Crystal record: Ca4NiFe8O17 (P1)

The starting structure is that of Ca4Fe9O17 (C2), with the Fe on one of its sites replaced by Ni.

VASP relaxed the atoms and the lattice in PBE+U, with PBE PAW potentials (O, Ca_pv, Fe_pv, Ni_pv), a 520 eV cutoff, Gaussian smearing of 0.05 eV, U = 5.3 eV on Fe d, U = 6.2 eV on Ni d and 4×4×2 k-points along the computed cell's own vectors. r2SCAN was run once at that geometry, with no U, from the same starting spins. The spins are collinear and spin–orbit coupling is left out, so no moment has an orbital part. An atom's moment is the part within a sphere round it, so the atoms' moments needn't add up to the cell's. In a test, such moments on V to Ni lay typically 0.2 to 0.4 μB from measured ordered moments. In a test, a search of spin orders like the one below ended with antiparallel spins for three in four known antiferromagnets, and with parallel ones for seven in eight ferromagnets.

Computing times, on virtual CPUs of a shared Intel Xeon server
Method | k-points | Work | Runs | Total CPU time
PBE+U (VASP) | 4×4×2 | 1 cell of 30 atoms, relaxed | 12 | 14 h
r2SCAN (VASP) | 4×4×2 | 1 cell of 30 atoms, fixed geometry | 1 | 2.7 h
A total includes any relaxation, mostly from another method's geometry, and further runs for band edges, spin states, other properties or references, whose cells and meshes can differ.

The relaxed crystal lies within 0.1 Å of the higher symmetry C2. In a test of crystals so near a higher symmetry, about one in twenty had stopped over 1 meV per atom short of its minimum. The PBE+U formation energy is against the pure elements, each relaxed by the same method but with no U on Fe or Ni. It includes the fitted corrections of Wang et al. (2021) that the Materials Project uses: −0.687 eV for each O, −2.256 eV for each Fe and −2.541 eV for each Ni. In a test on known compounds, such values lay typically 0.05 eV per atom from measured enthalpies, and over 0.18 in one case of ten. It doesn't show whether the crystal is stable against other compounds.

The crystal is triclinic (P1). Its 30-atom cell in extended XYZ format, in Å:
30
Lattice="5.2434 -3.0181 0.0079 5.2444 3.0198 0.0071 -1.7116 -0.0016 11.3666" pbc="T T T"
O 7.026 -0.007 11.12
O 1.758 0.021 0.261
O 3.771 -2.076 9.428
O 5 -2.071 1.954
O 1.615 0.84 9.405
O 7.174 0.84 1.953
O 5.229 1.263 9.426
O 3.543 1.251 1.979
O 5.229 0.025 0.008
O 2.619 -1.523 6.809
O 6.158 -1.523 4.574
O 2.635 1.531 6.788
O 6.148 1.53 4.589
O 8.753 0.021 4.546
O 0.025 0.017 6.834
O 3.481 -0.095 4.584
O 5.3 -0.094 6.802
Ca 3.552 0.025 8.431
Ca 5.222 0.028 2.951
Ca 1.751 -0.001 2.8
Ca 7.025 -0.007 8.581
Fe 5.284 1.019 11.375
Fe 3.484 1.021 0.006
Fe 5.241 -2.005 0.008
Fe 0.033 0.014 8.745
Fe 8.74 0.02 2.637
Fe 7.004 -0.005 5.616
Fe 1.775 -0.005 5.766
Fe 4.389 -1.519 5.692
Ni 4.39 1.485 5.689

Spin moments in μB, in the same order of atoms:
PBE+U: 0.07 0.07 −0.02 −0.03 −0.20 −0.02 −0.02 −0.20 0.07 0.26 0.26 0.22 0.22 0.06 0.06 0.23 0.23 0.01 0.01 0.01 0.01 4.24 −4.23 4.24 −4.18 −4.18 4.28 4.28 4.27 1.76
r2SCAN: 0.09 0.10 −0.04 −0.04 −0.25 −0.04 −0.04 −0.25 0.10 0.33 0.33 0.29 0.29 0.07 0.07 0.31 0.31 0.01 0.01 0.00 0.00 4.00 −3.99 4.00 −3.92 −3.92 4.10 4.10 4.09 1.65

Net spin moment of the 30-atom cell: PBE+U gives 12.00 μB, r2SCAN gives 12.00 μB
Formation energy: PBE+U gives −2.141 eV/atom
Volume: PBE+U gives 12.00 Å³ per atom

In PBE+U the state given has antiparallel spins that don't cancel, and a gap at the computed k-points. Its spins started with sizes of 5 μB on Fe and 3 μB on Ni. The crystal was first relaxed from a start with parallel spins, and two other patterns of signs were then tried at that geometry. The lower lay 103 meV per atom of Fe or Ni below the first state, so it was relaxed in its turn and is the one given. The first had parallel spins, with a net moment of 42.00 μB for this cell. An order that wasn't tried may lie lower. The relaxation kept the symmetry of the atoms and their starting spins. Any distortions of under 0.02 Å were then averaged out. The crystal started in the space group C2 and ended in P1. That change may belong to this one state at 0 K, and need not be seen in a sample.